Relaxed structures: In3AlP3As

A uniaxial stress strained In3AlP3As along [0001]. Positive strain is tensile. Indices refer to the conventional cell of the ordered crystal (P3m1). The atoms and the rest of the lattice relaxed, so that the only stress is the imposed one.

In3AlP3As (P3m1), -0.75% uniaxial strain along [0001], relaxed in r2SCAN (VASP):
{"group": "P3m1", "cell": {"a": 4.128, "c": 13.49}, "sites": [["Al", "1a", 0, 0, 0.5019], ["As", "1b", "1/3", "2/3", 0.0676], ["In", "1a", 0, 0, 0.9947], ["In", "1b", "1/3", "2/3", 0.2619], ["In", "1b", "1/3", "2/3", 0.7415], ["P", "1a", 0, 0, 0.3266], ["P", "1a", 0, 0, 0.8063], ["P", "1b", "1/3", "2/3", 0.5515]]}

In3AlP3As (P3m1), -0.75% uniaxial strain along [0001], relaxed in PBEsol (VASP):
{"group": "P3m1", "cell": {"a": 4.117, "c": 13.432}, "sites": [["Al", "1a", 0, 0, 0.5025], ["As", "1b", "1/3", "2/3", 0.0675], ["In", "1a", 0, 0, 0.9944], ["In", "1b", "1/3", "2/3", 0.2622], ["In", "1b", "1/3", "2/3", 0.7415], ["P", "1a", 0, 0, 0.3264], ["P", "1a", 0, 0, 0.8059], ["P", "1b", "1/3", "2/3", 0.5515]]}

In3AlP3As (P3m1), +0.75% uniaxial strain along [0001], relaxed in r2SCAN (VASP):
{"group": "P3m1", "cell": {"a": 4.115, "c": 13.694}, "sites": [["Al", "1a", 0, 0, 0.5011], ["As", "1b", "1/3", "2/3", 0.0683], ["In", "1a", 0, 0, 0.994], ["In", "1b", "1/3", "2/3", 0.2612], ["In", "1b", "1/3", "2/3", 0.7408], ["P", "1a", 0, 0, 0.3274], ["P", "1a", 0, 0, 0.807], ["P", "1b", "1/3", "2/3", 0.5522]]}

In3AlP3As (P3m1), +0.75% uniaxial strain along [0001], relaxed in PBEsol (VASP):
{"group": "P3m1", "cell": {"a": 4.103, "c": 13.635}, "sites": [["Al", "1a", 0, 0, 0.5018], ["As", "1b", "1/3", "2/3", 0.0682], ["In", "1a", 0, 0, 0.9936], ["In", "1b", "1/3", "2/3", 0.2613], ["In", "1b", "1/3", "2/3", 0.7408], ["P", "1a", 0, 0, 0.3272], ["P", "1a", 0, 0, 0.8067], ["P", "1b", "1/3", "2/3", 0.5524]]}

In3AlP3As (P3m1), +1.5% uniaxial strain along [0001], relaxed in r2SCAN (VASP):
{"group": "P3m1", "cell": {"a": 4.109, "c": 13.796}, "sites": [["Al", "1a", 0, 0, 0.5008], ["As", "1b", "1/3", "2/3", 0.0686], ["In", "1a", 0, 0, 0.9937], ["In", "1b", "1/3", "2/3", 0.2609], ["In", "1b", "1/3", "2/3", 0.7405], ["P", "1a", 0, 0, 0.3277], ["P", "1a", 0, 0, 0.8073], ["P", "1b", "1/3", "2/3", 0.5525]]}

In3AlP3As (P3m1), +1.5% uniaxial strain along [0001], relaxed in PBEsol (VASP):
{"group": "P3m1", "cell": {"a": 4.096, "c": 13.737}, "sites": [["Al", "1a", 0, 0, 0.5014], ["As", "1b", "1/3", "2/3", 0.0685], ["In", "1a", 0, 0, 0.9933], ["In", "1b", "1/3", "2/3", 0.261], ["In", "1b", "1/3", "2/3", 0.7405], ["P", "1a", 0, 0, 0.3275], ["P", "1a", 0, 0, 0.8071], ["P", "1b", "1/3", "2/3", 0.5527]]}

In3AlP3As (P3m1), +1.5% uniaxial strain along [0001], other dimensions held, relaxed in r2SCAN (VASP):
{"group": "P3m1", "cell": {"a": 4.121, "c": 13.796}, "sites": [["Al", "1a", 0, 0, 0.5008], ["As", "1b", "1/3", "2/3", 0.0684], ["In", "1a", 0, 0, 0.9939], ["In", "1b", "1/3", "2/3", 0.261], ["In", "1b", "1/3", "2/3", 0.7407], ["P", "1a", 0, 0, 0.3275], ["P", "1a", 0, 0, 0.8072], ["P", "1b", "1/3", "2/3", 0.5524]]}

In3AlP3As (P3m1), +1.5% uniaxial strain along [0001], other dimensions held, relaxed in PBEsol (VASP):
{"group": "P3m1", "cell": {"a": 4.11, "c": 13.737}, "sites": [["Al", "1a", 0, 0, 0.5014], ["As", "1b", "1/3", "2/3", 0.0683], ["In", "1a", 0, 0, 0.9935], ["In", "1b", "1/3", "2/3", 0.2611], ["In", "1b", "1/3", "2/3", 0.7407], ["P", "1a", 0, 0, 0.3273], ["P", "1a", 0, 0, 0.8069], ["P", "1b", "1/3", "2/3", 0.5526]]}
